Crystal record: Cd6ZnS3Te4 (R3m)

Cd6ZnS3Te4 was modelled from Cd6HgS3Te4 (R3m; itself made from CdTe by substitution) by replacing Hg by Zn.

How was it computed?
VASP relaxed the cell in r2SCAN, with PBE PAW potentials (S, Zn, Cd, Te), a 450 eV cutoff, Gaussian smearing of 0.02 eV. That geometry also served for the hybrid HSE06 (VASP). A copy was also relaxed with PBEsol (VASP).

Computing times, on virtual CPUs of a shared Intel Xeon server
Method | k-points | One run
r2SCAN (VASP) | 7×7×7 | 4.2 min on 16 CPUs
PBEsol (VASP) | 7×7×7 | 2.8 min on 6 CPUs
HSE06 (VASP) | 4×4×4 | 42 min on 16 CPUs
One run is the wall time to compute the 14-atom cell from scratch, at fixed geometry with those k-points, plus any analysis of its bands, orbitals and charges, which differs between methods.

Spin-orbit coupling is left out of the properties listed below, though the crystal holds Te. The formation energy's elemental references include the S8 molecule.

Where are the atoms?
The crystal is trigonal (R3m). Its primitive cell in extended XYZ format, in Å:
14
Lattice="2.1919 3.7966 0 -2.1919 3.7966 0 0 -2.531 25.1381" pbc="T T T"
S 0 0 18.551
S 0 2.531 15.302
S 0 2.531 4.59
Cd 0 5.062 25.046
Cd 0 0 21.091
Cd 0 2.531 17.856
Cd 0 5.062 14.592
Cd 0 2.531 7.129
Cd 0 5.062 3.884
Te 0 5.062 22.235
Te 0 5.062 11.75
Te 0 0 8.267
Te 0 5.062 1.051
Zn 0 0 10.906

Zn has 4 Te at 2.64 to 2.67 Å.

What is known of its stability?
At 0 K, the machine-learned potential PET-MAD-S 1.6 finds no imaginary vibration in a supercell of 56 atoms.

What does the calculation predict?
Property | r2SCAN | HSE06 | PBEsol
Band gap (eV) | 0.49 | 0.91 | 0.03
Formation energy (eV/atom) | −0.620 | n/a | −0.444
Volume per atom (Å³) | 29.89 | n/a | 29.08
Harmonic-mean electron mass (m_e) | 0.109 | n/a | n/a
Harmonic-mean hole mass (m_e) | 0.27 | n/a | n/a

In r2SCAN the valence edge is mainly Te p; the conduction edge is mainly Cd s and S s.